Relaxed structures from a DFT study of interstitial C in HfSiO4 (I41/amd)

They can include metastable forms and reference structures, such as a clean host or a free molecule. Learned potentials proposed many of the starting structures, and made any amorphous part.

A periodic cell (1 C, 42 Hf, 168 O and 42 Si atoms, charge +2), relaxed in r2SCAN:
253
Lattice="-13.1625 0 5.9708 -6.5812 -13.1625 0 3.2906 3.2906 14.927" pbc="T T T"
O -4.501 -8.216 0.332
Si -3.285 -4.929 0.745
O -6.569 -12.73 1.146
O -6.572 -10.308 1.135
O -9.855 -12.738 1.812
O -3.288 -6.149 1.818
O -3.288 -3.72 1.831
Si -6.574 -11.516 2.231
Si -6.57 -4.964 2.242
Hf -3.275 -1.647 2.234
O -7.791 -8.237 2.637
O -5.366 -8.233 2.642
O -5.341 -1.666 2.656
O -1.205 -1.65 2.651
O -11.944 -11.52 3.31
O -7.793 -11.52 3.305
O -5.36 -4.957 3.33
O -7.791 -4.949 3.318
Hf -9.864 -11.526 3.721
Si -6.581 -8.232 3.721
Hf -9.87 -4.969 3.742
Hf -3.297 -4.934 3.729
Si -6.558 -1.657 3.736
O -9.863 -9.456 4.136
O -9.866 -7.027 4.137
O -3.313 -7.012 4.119
O -3.282 -0.434 4.139
O -9.868 -2.871 4.152
O -3.27 -2.875 4.158
O -13.137 -9.452 4.817
O -6.595 -9.446 4.802
O -13.136 -7.015 4.813
O -6.587 -7.018 4.808
O -6.559 -2.866 4.823
O -6.564 -0.429 4.803
O 0.008 -0.435 4.811
Hf -13.135 -11.523 5.23
Hf -6.576 -11.519 5.211
Si -9.875 -8.241 5.216
Hf -13.156 -4.937 5.224
Hf -6.583 -4.934 5.222
Si -9.861 -1.625 5.203
Si -3.282 -1.648 5.221
O -17.645 -11.516 5.608
O -15.226 -11.526 5.615
O -11.073 -11.512 5.63
O -8.643 -11.51 5.631
O -11.086 -4.946 5.635
O -8.653 -4.946 5.637
O -4.503 -4.938 5.648
O -2.059 -4.998 5.685
O -4.533 -8.267 6.253
O -15.218 -8.217 6.313
O -11.083 -8.231 6.299
O -8.663 -8.229 6.299
O -11.081 -1.617 6.279
O -8.647 -1.625 6.286
O -4.495 -1.644 6.309
O -2.069 -1.641 6.309
Si -16.438 -11.519 6.704
Si -9.858 -11.498 6.71
Hf -13.148 -8.228 6.716
Hf -6.631 -8.225 6.694
Si -3.3 -4.967 6.737
Si -9.872 -4.936 6.715
Hf -13.152 -1.649 6.714
Hf -6.579 -1.637 6.717
O -13.152 -10.299 7.128
O -6.565 -10.286 7.13
O -6.594 -6.154 7.132
O -13.172 -6.149 7.124
O -13.161 -3.718 7.126
O -6.592 -3.715 7.134
O -6.563 0.434 7.121
O 0.004 0.435 7.127
O -16.444 -10.298 7.769
O -9.862 -10.285 7.794
O -3.386 -6.17 7.845
O -9.874 -6.149 7.801
O -9.875 -3.715 7.788
O -3.268 -3.733 7.821
O -9.867 0.428 7.783
O -3.278 0.448 7.789
Hf -3.396 -8.333 8.047
Si -13.149 -11.516 8.21
Si -6.569 -11.507 8.206
Hf -16.454 -8.228 8.193
Hf -9.879 -8.219 8.214
Si -13.172 -4.934 8.202
Si -6.627 -4.932 8.201
Hf -9.863 -1.645 8.201
Hf -3.292 -1.589 8.188
O -14.384 -8.211 8.607
O -11.944 -8.2 8.603
O -7.8 -8.219 8.617
O -5.359 -8.179 8.632
O -11.938 -1.655 8.617
O -7.789 -1.634 8.619
O -5.357 -1.636 8.627
O -1.221 -1.63 8.623
O -18.522 -11.515 9.279
O -14.374 -11.524 9.274
O -11.93 -11.517 9.284
O -14.382 -4.933 9.296
O -11.959 -4.934 9.287
O -7.821 -4.933 9.296
O -5.405 -4.922 9.293
O -1.203 1.659 9.288
O 1.236 1.653 9.278
Hf -16.44 -11.54 9.68
Hf -9.868 -11.493 9.706
Si -13.164 -8.213 9.67
Si -6.594 -8.204 9.701
Hf -9.888 -4.93 9.7
Hf -3.44 -4.786 9.699
Si -13.152 -1.651 9.701
Si -6.578 -1.639 9.708
Si 0 -1.629 9.695
O -16.467 -9.461 10.072
O -9.884 -9.426 10.121
O -9.892 -6.999 10.134
O -9.863 -2.871 10.113
O -3.3 -2.819 10.107
O -9.877 -0.446 10.102
O -3.277 -0.405 10.11
O -2.898 -6.99 10.227
O -13.151 -9.427 10.736
O -6.569 -9.421 10.777
O -13.17 -7.007 10.767
O -6.584 -6.988 10.778
O -13.163 -2.864 10.793
O -6.574 -2.858 10.778
O -6.577 -0.427 10.799
O 0.014 -0.426 10.786
Si -16.477 -8.245 11.131
Si -3.244 -8.345 11.221
Si -9.885 -8.218 11.209
Hf -13.164 -4.931 11.165
Hf -6.628 -4.9 11.221
Si -9.865 -1.655 11.192
Si -3.288 -1.599 11.204
Hf -6.577 1.637 11.212
Hf 0.013 1.66 11.179
O -15.251 -11.563 11.563
O -17.675 -11.542 11.598
O -4.486 -4.953 11.577
O -11.104 -4.916 11.607
O -8.671 -4.948 11.622
O -2.049 -4.844 11.55
O -4.482 1.647 11.604
O -2.052 1.666 11.607
O 2.093 1.655 11.591
O -15.27 -8.244 12.215
O -4.478 -8.183 12.225
O -11.093 -8.23 12.312
O -8.661 -8.228 12.285
O -11.084 -1.666 12.275
O -8.652 -1.643 12.28
O -4.501 -1.622 12.279
O -2.06 -1.648 12.262
Hf -13.174 -8.248 12.602
Hf -6.583 -8.212 12.672
Si -9.892 -4.953 12.691
Si -3.252 -4.931 12.66
Hf -13.156 -1.622 12.688
Hf 0.003 -1.594 12.702
Hf -6.577 -1.533 12.719
Si -9.864 1.582 12.655
Si -3.27 1.631 12.687
O -13.242 -10.276 12.945
O -6.557 -10.283 13.092
O -13.005 -6.195 13.098
O -6.575 -6.136 13.087
O -13.21 -3.727 13.143
O -6.573 -3.694 13.094
O -6.561 0.544 13.14
O 0.023 0.451 13.093
O -16.424 -10.345 13.72
O -3.217 -6.177 13.703
O -9.887 -10.323 13.78
O -9.918 -6.173 13.773
O -9.888 -3.745 13.78
O -3.281 -3.73 13.752
O -9.873 0.399 13.767
O -3.223 0.405 13.753
Si -13.049 -4.969 14.136
Hf -9.839 -8.265 14.198
Hf -3.271 -8.241 14.195
Si -6.568 -4.915 14.166
Hf -9.864 -1.664 14.178
Hf -3.284 -1.648 14.182
Si 0.021 1.666 14.177
Si -6.517 1.885 14.267
O -14.497 -8.013 14.496
O -7.79 -8.233 14.583
O -5.355 -8.218 14.564
O -11.945 -1.65 14.591
O -7.793 -1.643 14.598
O -5.355 -1.646 14.6
O -1.202 -1.646 14.581
O -12.026 -8.541 14.698
O -14.392 -5.323 15.146
O -5.347 -4.95 15.237
O -7.788 -4.946 15.243
C -12.666 -9.539 15.268
O -11.967 -4.909 15.322
O -5.289 1.373 15.284
O -7.787 1.601 15.297
O -1.192 1.65 15.256
O 1.235 1.651 15.258
Si -6.563 -8.233 15.66
Si -14.456 -6.933 15.663
Hf -9.829 -4.949 15.671
Hf -3.286 -4.94 15.661
Si -6.575 -1.675 15.672
Hf -9.839 1.594 15.668
Hf -3.265 1.589 15.686
O -16.479 -9.423 16.003
O -9.855 -9.468 16.088
O -9.884 -7.033 16.064
O -9.867 -2.884 16.09
O -3.283 -2.884 16.083
O -9.872 -0.452 16.09
O -3.24 -0.466 16.086
O -12.878 -9.527 16.552
O -6.569 -7.018 16.736
O -13.197 -2.871 16.725
O -6.573 -2.899 16.74
O -13.358 -6.935 16.811
O -6.594 -0.498 16.795
Si -9.869 -8.242 17.156
Hf -6.559 -4.955 17.155
Si -9.869 -1.668 17.171
Hf -6.557 1.516 17.173
Hf -13.062 -4.84 17.298
O -8.632 -4.96 17.567
O -11.046 -4.948 17.605
O -4.486 1.609 17.592
O -8.642 1.65 17.582
O -15.169 -8.407 18.215
O -11.09 -8.201 18.228
O -11.095 -1.669 18.239
O -8.656 -1.666 18.251
Hf -13.112 -8.226 18.662
Si -9.817 -4.946 18.675
Si -9.865 1.639 18.657
O -6.552 2.864 19.007
O -13.131 -6.135 19.095
O -13.123 -3.703 19.096
O -9.865 0.423 19.732
O -9.887 2.863 19.731
Si -13.143 -4.926 20.182
O -11.94 -1.625 20.561

A periodic cell (42 Hf, 168 O and 42 Si atoms), relaxed in r2SCAN:
252
Lattice="-13.1625 0 5.9708 -6.5812 -13.1625 0 3.2906 3.2906 14.927" pbc="T T T"
O -4.507 -8.227 0.334
Si -3.291 -4.936 0.746
O -6.581 -12.733 1.159
O -6.581 -10.301 1.16
O -9.872 -12.733 1.826
O -3.29 -6.152 1.826
O -3.291 -3.719 1.826
Si -6.581 -11.517 2.239
Si -6.581 -4.936 2.239
Hf -3.29 -1.645 2.239
O -7.797 -8.226 2.652
O -5.365 -8.226 2.652
O -5.365 -1.645 2.652
O -1.216 -1.645 2.651
O -11.946 -11.517 3.319
O -7.798 -11.517 3.319
O -7.798 -4.936 3.319
O -5.365 -4.936 3.319
Hf -9.872 -11.517 3.732
Si -6.581 -8.226 3.732
Hf -9.872 -4.936 3.731
Hf -3.29 -4.936 3.731
Si -6.581 -1.645 3.731
O -9.871 -9.442 4.145
O -9.872 -7.01 4.145
O -3.29 -7.01 4.145
O -9.872 -2.862 4.145
O -3.29 -2.861 4.144
O -3.29 -0.429 4.145
O -13.163 -9.443 4.812
O -6.581 -9.443 4.811
O -13.163 -7.01 4.811
O -6.581 -7.01 4.812
O -6.581 -2.862 4.811
O -6.581 -0.429 4.811
O 0 -0.429 4.811
Hf -13.162 -11.517 5.225
Hf -6.581 -11.517 5.225
Si -9.872 -8.226 5.225
Hf -13.163 -4.936 5.224
Hf -6.581 -4.935 5.225
Si -9.872 -1.646 5.225
Si -3.29 -1.645 5.224
O -17.669 -11.517 5.638
O -15.237 -11.518 5.638
O -11.088 -11.516 5.637
O -8.655 -11.516 5.637
O -11.088 -4.936 5.637
O -8.656 -4.936 5.637
O -4.507 -4.936 5.637
O -2.074 -4.936 5.637
O -15.237 -8.227 6.305
O -11.089 -8.226 6.304
O -8.656 -8.226 6.304
O -4.507 -8.227 6.304
O -11.088 -1.646 6.304
O -8.655 -1.645 6.304
O -4.507 -1.645 6.303
O -2.074 -1.645 6.304
Si -16.453 -11.517 6.718
Si -9.872 -11.517 6.717
Hf -13.163 -8.226 6.717
Hf -6.582 -8.226 6.717
Si -9.872 -4.936 6.717
Si -3.29 -4.936 6.717
Hf -13.163 -1.646 6.717
Hf -6.581 -1.646 6.717
O -13.163 -10.301 7.131
O -6.582 -10.3 7.13
O -13.163 -6.152 7.13
O -6.581 -6.152 7.13
O -13.163 -3.72 7.13
O -6.581 -3.72 7.13
O -6.581 0.429 7.13
O 0.001 0.429 7.13
O -16.453 -10.301 7.797
O -9.871 -10.3 7.797
O -9.872 -6.152 7.797
O -3.291 -6.152 7.797
O -9.872 -3.72 7.796
O -3.29 -3.72 7.797
O -9.871 0.429 7.797
O -3.291 0.429 7.796
Si -13.163 -11.517 8.21
Hf -16.453 -8.227 8.21
Hf -9.872 -8.227 8.21
Hf -3.291 -8.226 8.21
Si -13.163 -4.936 8.21
Si -6.581 -4.936 8.21
Hf -9.872 -1.645 8.21
Hf -3.29 -1.645 8.21
Si 0 1.646 8.21
O -14.379 -8.227 8.623
O -11.946 -8.226 8.623
O -7.797 -8.226 8.623
O -5.365 -8.226 8.623
O -11.946 -1.645 8.623
O -7.797 -1.645 8.622
O -5.365 -1.645 8.622
O -1.216 -1.645 8.622
O -18.527 -11.518 9.29
O -14.379 -11.518 9.29
O -11.946 -11.517 9.29
O -14.379 -4.936 9.289
O -11.947 -4.936 9.289
O -7.798 -4.936 9.289
O -5.365 -4.936 9.29
O -1.216 1.645 9.289
O 1.216 1.645 9.29
Hf -16.453 -11.517 9.703
Si -13.163 -8.227 9.703
Si -6.581 -8.226 9.703
Hf -9.872 -4.936 9.702
Hf -3.291 -4.936 9.703
Si -13.163 -1.645 9.702
Si -6.581 -1.645 9.702
Si 0 -1.646 9.702
Hf -3.291 1.646 9.702
O -16.453 -9.443 10.116
O -9.872 -9.443 10.116
O -9.872 -7.01 10.116
O -3.291 -7.011 10.116
O -9.872 -2.862 10.115
O -3.29 -2.862 10.115
O -9.871 -0.429 10.116
O -3.291 -0.429 10.115
O -13.162 -9.443 10.783
O -6.582 -9.443 10.782
O -13.163 -7.01 10.783
O -6.581 -7.01 10.783
O -13.163 -2.861 10.782
O -6.581 -2.862 10.781
O -6.581 -0.429 10.782
O 0 -0.429 10.781
Si -16.453 -8.226 11.196
Si -9.872 -8.227 11.196
Si -3.291 -8.227 11.196
Hf -13.162 -4.936 11.195
Hf -6.581 -4.936 11.195
Si -9.872 -1.645 11.195
Si -3.29 -1.645 11.195
Hf -6.581 1.645 11.196
Hf 0 1.645 11.195
O -17.669 -11.517 11.608
O -15.237 -11.517 11.609
O -11.088 -4.936 11.608
O -8.655 -4.936 11.608
O -4.506 -4.936 11.608
O -2.074 -4.936 11.608
O -4.507 1.645 11.608
O -2.074 1.646 11.607
O 2.074 1.646 11.608
O -15.237 -8.226 12.276
O -11.088 -8.227 12.276
O -8.656 -8.226 12.275
O -4.507 -8.226 12.275
O -11.088 -1.646 12.275
O -8.656 -1.646 12.275
O -4.507 -1.646 12.274
O -2.074 -1.645 12.275
Hf -13.163 -8.227 12.688
Hf -6.581 -8.227 12.688
Si -9.872 -4.936 12.688
Si -3.29 -4.936 12.688
Hf -13.162 -1.645 12.688
Hf -6.581 -1.645 12.688
Hf 0 -1.645 12.687
Si -9.872 1.645 12.688
Si -3.29 1.645 12.688
O -13.162 -10.301 13.102
O -6.582 -10.301 13.101
O -13.163 -6.152 13.101
O -6.581 -6.152 13.101
O -13.162 -3.72 13.101
O -6.581 -3.72 13.101
O -6.581 0.429 13.101
O 0 0.429 13.101
O -16.454 -10.301 13.768
O -9.872 -10.301 13.767
O -9.872 -6.152 13.768
O -3.29 -6.152 13.768
O -9.872 -3.72 13.768
O -3.29 -3.719 13.768
O -9.871 0.429 13.768
O -3.29 0.429 13.767
Hf -9.872 -8.226 14.181
Hf -3.29 -8.226 14.181
Si -13.163 -4.936 14.181
Si -6.581 -4.936 14.181
Hf -9.872 -1.646 14.181
Hf -3.29 -1.645 14.181
Si -6.582 1.645 14.181
Si 0 1.645 14.18
O -14.379 -8.227 14.594
O -11.946 -8.227 14.594
O -7.798 -8.227 14.594
O -5.365 -8.226 14.594
O -11.946 -1.645 14.593
O -7.797 -1.646 14.593
O -5.365 -1.645 14.593
O -1.216 -1.645 14.593
O -14.379 -4.936 15.261
O -11.947 -4.936 15.261
O -7.798 -4.936 15.261
O -5.365 -4.936 15.261
O -7.798 1.644 15.261
O -5.365 1.645 15.26
O -1.216 1.646 15.26
O 1.216 1.645 15.26
Si -13.163 -8.227 15.674
Si -6.581 -8.226 15.673
Hf -9.872 -4.937 15.673
Hf -3.29 -4.936 15.673
Si -6.581 -1.646 15.673
Hf -9.872 1.645 15.673
Hf -3.291 1.645 15.673
O -16.453 -9.443 16.087
O -9.872 -9.443 16.087
O -9.872 -7.01 16.087
O -9.872 -2.862 16.086
O -3.29 -2.861 16.087
O -9.872 -0.429 16.086
O -3.29 -0.429 16.086
O -13.163 -9.443 16.753
O -13.163 -7.011 16.753
O -6.582 -7.01 16.753
O -13.163 -2.862 16.753
O -6.581 -2.862 16.753
O -6.582 -0.429 16.753
Si -9.872 -8.227 17.167
Hf -13.162 -4.936 17.166
Hf -6.581 -4.936 17.166
Si -9.872 -1.645 17.166
Hf -6.581 1.645 17.166
O -11.088 -4.936 17.579
O -8.656 -4.936 17.579
O -8.655 1.645 17.579
O -4.507 1.645 17.578
O -15.237 -8.227 18.246
O -11.088 -8.227 18.246
O -11.088 -1.646 18.245
O -8.656 -1.646 18.245
Hf -13.163 -8.227 18.659
Si -9.872 -4.936 18.659
Si -9.872 1.645 18.659
O -13.162 -6.152 19.072
O -13.163 -3.719 19.072
O -6.581 2.861 19.072
O -9.872 0.429 19.738
O -9.872 2.862 19.738
Si -13.162 -4.936 20.152
O -11.946 -1.645 20.564

A periodic cell (1 C, 42 Hf, 168 O and 42 Si atoms, charge +4), relaxed in r2SCAN:
253
Lattice="-13.1625 0 5.9708 -6.5812 -13.1625 0 3.2906 3.2906 14.927" pbc="T T T"
O -4.502 -8.212 0.339
Si -3.288 -4.927 0.751
O -6.571 -10.309 1.141
O -6.562 -12.732 1.152
O -9.85 -12.748 1.814
O -3.293 -6.147 1.823
O -3.286 -3.715 1.835
Si -6.571 -11.518 2.236
Si -6.586 -4.948 2.236
Hf -3.246 -1.654 2.264
O -7.793 -8.23 2.637
O -5.368 -8.235 2.643
O -5.356 -1.676 2.643
O -1.196 -1.652 2.663
O -11.941 -11.505 3.323
O -7.79 -11.526 3.312
O -7.805 -4.949 3.314
O -5.37 -4.935 3.316
Hf -9.856 -11.528 3.73
Si -6.583 -8.232 3.723
Hf -3.302 -4.942 3.731
Si -6.603 -1.662 3.701
Hf -9.866 -5.002 3.756
O -9.865 -9.46 4.138
O -9.871 -7.037 4.145
O -3.326 -7.018 4.121
O -3.284 -0.441 4.142
O -9.892 -2.873 4.167
O -3.269 -2.877 4.158
O -13.146 -9.458 4.817
O -6.599 -9.446 4.805
O -13.131 -7.017 4.812
O -6.59 -7.017 4.807
O -6.606 -2.867 4.794
O -6.605 -0.432 4.768
O 0.009 -0.437 4.824
Hf -13.131 -11.527 5.227
Hf -6.58 -11.518 5.213
Si -9.88 -8.254 5.225
Hf -13.161 -4.944 5.233
Hf -6.582 -4.939 5.217
Si -3.286 -1.653 5.227
Si -9.869 -1.627 5.237
O -17.636 -11.51 5.623
O -15.225 -11.523 5.623
O -11.076 -11.521 5.636
O -8.648 -11.514 5.636
O -11.086 -4.958 5.636
O -8.66 -4.957 5.637
O -4.504 -4.94 5.646
O -2.058 -5.009 5.686
O -4.536 -8.273 6.269
O -15.221 -8.211 6.32
O -11.09 -8.24 6.306
O -8.668 -8.236 6.306
O -4.508 -1.65 6.302
O -11.088 -1.624 6.299
O -8.652 -1.636 6.299
O -2.076 -1.645 6.315
Si -16.432 -11.52 6.724
Si -9.862 -11.503 6.716
Hf -13.155 -8.232 6.719
Hf -6.635 -8.228 6.691
Si -3.299 -4.974 6.736
Si -9.876 -4.947 6.723
Hf -13.145 -1.655 6.733
Hf -6.584 -1.652 6.705
O -13.156 -10.308 7.125
O -6.574 -10.291 7.132
O -13.175 -6.156 7.129
O -6.593 -6.163 7.131
O -13.16 -3.725 7.131
O -6.593 -3.725 7.126
O -6.567 0.42 7.11
O -0.005 0.43 7.133
O -16.438 -10.301 7.785
O -9.868 -10.294 7.805
O -9.877 -6.159 7.809
O -3.377 -6.181 7.846
O -9.877 -3.724 7.793
O -3.271 -3.744 7.825
O -9.862 0.422 7.793
O -3.286 0.442 7.795
Hf -3.387 -8.328 8.057
Si -13.156 -11.529 8.193
Si -6.594 -11.511 8.203
Hf -16.456 -8.229 8.201
Hf -9.886 -8.225 8.22
Si -13.176 -4.941 8.206
Si -6.626 -4.942 8.198
Hf -9.863 -1.655 8.221
Hf -3.294 -1.601 8.187
O -14.389 -8.229 8.618
O -11.951 -8.22 8.615
O -7.803 -8.229 8.62
O -5.35 -8.198 8.643
O -11.933 -1.659 8.631
O -5.356 -1.653 8.625
O -7.789 -1.649 8.621
O -1.225 -1.634 8.628
O -18.521 -11.519 9.284
O -14.369 -11.535 9.278
O -11.948 -11.528 9.288
O -14.384 -4.937 9.302
O -11.965 -4.944 9.295
O -7.818 -4.945 9.298
O -5.402 -4.932 9.291
O 1.211 1.646 9.281
O -1.218 1.655 9.296
Hf -16.456 -11.543 9.683
Hf -9.874 -11.498 9.701
Si -13.171 -8.228 9.675
Si -6.594 -8.223 9.698
Hf -9.893 -4.94 9.701
Hf -3.43 -4.795 9.7
Si -13.144 -1.651 9.715
Si -6.576 -1.652 9.702
Si -0.005 -1.632 9.7
O -16.466 -9.47 10.089
O -9.891 -9.437 10.14
O -9.911 -7.011 10.147
O -9.865 -2.879 10.119
O -3.287 -2.824 10.112
O -9.873 -0.449 10.114
O -3.3 -0.403 10.114
O -2.879 -7.022 10.207
O -13.16 -9.441 10.761
O -6.576 -9.437 10.78
O -13.181 -7.025 10.78
O -6.577 -7.007 10.777
O -13.162 -2.866 10.803
O -6.571 -2.871 10.784
O -6.575 -0.442 10.798
O 0.011 -0.427 10.79
Si -16.492 -8.247 11.137
Hf -6.588 1.627 11.14
Si -3.225 -8.357 11.226
Si -9.902 -8.226 11.224
Hf -13.167 -4.925 11.166
Hf -6.623 -4.938 11.205
Si -9.87 -1.663 11.198
Si -3.286 -1.601 11.204
Hf -0.019 1.65 11.19
O -15.232 -11.586 11.589
O -17.673 -11.547 11.597
O -8.667 -4.955 11.621
O -4.484 -4.963 11.574
O -11.105 -4.92 11.611
O -2.045 -4.864 11.55
O -2.085 1.625 11.613
O 2.069 1.647 11.592
O -4.532 1.691 11.636
O -15.28 -8.235 12.221
O -4.465 -8.191 12.22
O -11.103 -8.258 12.35
O -8.655 -8.214 12.283
O -11.085 -1.668 12.285
O -8.651 -1.661 12.281
O -4.503 -1.641 12.275
O -2.069 -1.616 12.279
Hf -13.217 -8.227 12.585
Hf -6.554 -8.224 12.662
Si -9.889 -4.952 12.688
Si -3.25 -4.94 12.66
Hf -6.578 -1.666 12.691
Hf -13.163 -1.631 12.695
Hf 0.007 -1.599 12.707
Si -9.873 1.58 12.657
Si -3.298 1.653 12.694
O -13.367 -10.257 13.05
O -6.56 -10.287 13.098
O -12.991 -6.221 13.113
O -6.569 -6.161 13.087
O -13.212 -3.743 13.143
O -6.575 -3.734 13.091
O 0.019 0.449 13.099
O -6.513 0.439 13.151
O -16.432 -10.352 13.729
O -3.22 -6.179 13.712
O -3.278 -3.733 13.747
O -9.772 -10.3 13.781
O -9.905 -6.173 13.771
O -9.88 -3.748 13.784
O -9.868 0.399 13.775
O -3.35 0.454 13.805
Si -13.044 -4.98 14.138
Si -6.741 1.696 14.098
Hf -9.754 -8.237 14.18
Hf -3.264 -8.239 14.205
Si -6.563 -4.951 14.174
Hf -9.871 -1.677 14.179
Hf -3.289 -1.665 14.178
Si 0.053 1.662 14.177
O -14.434 -8.05 14.507
O -7.752 -8.233 14.581
O -5.334 -8.229 14.565
O -11.947 -1.655 14.599
O -7.794 -1.661 14.596
O -5.36 -1.682 14.587
O -1.213 -1.622 14.591
O -11.908 -8.677 14.785
O -5.416 2.206 15.133
O -14.381 -5.343 15.151
O -7.785 -4.958 15.246
O -5.345 -4.951 15.244
O -11.963 -4.91 15.324
O -7.787 1.597 15.308
O -1.163 1.636 15.265
O 1.248 1.649 15.268
C -12.253 -9.617 15.529
Si -6.531 -8.24 15.668
Si -14.429 -6.955 15.664
Hf -9.831 -4.943 15.676
Hf -3.279 -4.941 15.668
Si -6.573 -1.688 15.665
Hf -9.915 1.589 15.668
Hf -3.136 1.617 15.673
O -16.461 -9.445 16.015
O -9.815 -9.475 16.114
O -9.875 -7.041 16.053
O -9.863 -2.882 16.092
O -3.286 -2.866 16.073
O -9.871 -0.447 16.093
O -3.3 -0.435 16.078
O -12.903 -9.571 16.602
O -6.555 -7.024 16.74
O -13.202 -2.871 16.734
O -6.527 -0.437 16.718
O -13.334 -6.951 16.818
O -6.585 -2.883 16.759
Si -9.853 -8.228 17.168
Hf -6.556 -4.964 17.162
Si -9.865 -1.666 17.174
Hf -13.061 -4.841 17.3
Hf -6.645 1.5 17.29
O -4.515 1.602 17.503
O -11.046 -4.951 17.605
O -8.632 -4.964 17.567
O -8.676 1.649 17.592
O -15.15 -8.409 18.225
O -11.109 -8.213 18.203
O -11.089 -1.669 18.243
O -8.639 -1.642 18.24
Hf -13.119 -8.184 18.715
Si -9.818 -4.95 18.677
Si -9.902 1.638 18.673
O -6.567 2.853 19.03
O -13.131 -6.125 19.105
O -13.13 -3.698 19.098
O -9.877 0.42 19.739
O -9.895 2.863 19.736
Si -13.145 -4.912 20.192
O -11.948 -1.627 20.562
